Relaxed structures: LiRhO2

Biaxial strain was applied to LiRhO2 in the (0001) plane. Positive strain is tensile. The atoms and the rest of the lattice relaxed, so that the only stress is the imposed one.

LiRhO2 (R-3m), -1% biaxial strain in the (0001) plane, relaxed in PBEsol (Quantum ESPRESSO):
{"group": "R-3m", "cell": {"a": 3.02, "c": 14.046}, "sites": [["Li", "3b", 0, 0, 0.5], ["O", "6c", 0, 0, 0.2567], ["Rh", "3a", 0, 0, 0]]}

LiRhO2 (R-3m), -1% biaxial strain in the (0001) plane, relaxed in PBE (CP2K):
{"group": "R-3m", "cell": {"a": 3.07, "c": 14.382}, "sites": [["Li", "3b", 0, 0, 0.5], ["O", "6c", 0, 0, 0.2571], ["Rh", "3a", 0, 0, 0]]}

LiRhO2 (R-3m), -2% biaxial strain in the (0001) plane, relaxed in PBEsol (Quantum ESPRESSO):
{"group": "R-3m", "cell": {"a": 2.989, "c": 14.183}, "sites": [["Li", "3b", 0, 0, 0.5], ["O", "6c", 0, 0, 0.256], ["Rh", "3a", 0, 0, 0]]}

LiRhO2 (R-3m), -2% biaxial strain in the (0001) plane, relaxed in PBE (CP2K):
{"group": "R-3m", "cell": {"a": 3.039, "c": 14.512}, "sites": [["Li", "3b", 0, 0, 0.5], ["O", "6c", 0, 0, 0.2563], ["Rh", "3a", 0, 0, 0]]}

LiRhO2 (R-3m), -3% biaxial strain in the (0001) plane, relaxed in PBEsol (Quantum ESPRESSO):
{"group": "R-3m", "cell": {"a": 2.959, "c": 14.323}, "sites": [["Li", "3b", 0, 0, 0.5], ["O", "6c", 0, 0, 0.2553], ["Rh", "3a", 0, 0, 0]]}

LiRhO2 (R-3m), -3% biaxial strain in the (0001) plane, relaxed in PBE (CP2K):
{"group": "R-3m", "cell": {"a": 3.008, "c": 14.645}, "sites": [["Li", "3b", 0, 0, 0.5], ["O", "6c", 0, 0, 0.2556], ["Rh", "3a", 0, 0, 0]]}

LiRhO2 (R-3m), -3% biaxial strain in the (0001) plane, other dimensions held, relaxed in PBEsol (Quantum ESPRESSO):
{"group": "R-3m", "cell": {"a": 2.959, "c": 13.913}, "sites": [["Li", "3b", 0, 0, 0.5], ["O", "6c", 0, 0, 0.254], ["Rh", "3a", 0, 0, 0]]}

LiRhO2 (R-3m), -3% biaxial strain in the (0001) plane, other dimensions held, relaxed in PBE (CP2K):
{"group": "R-3m", "cell": {"a": 3.008, "c": 14.258}, "sites": [["Li", "3b", 0, 0, 0.5], ["O", "6c", 0, 0, 0.2545], ["Rh", "3a", 0, 0, 0]]}
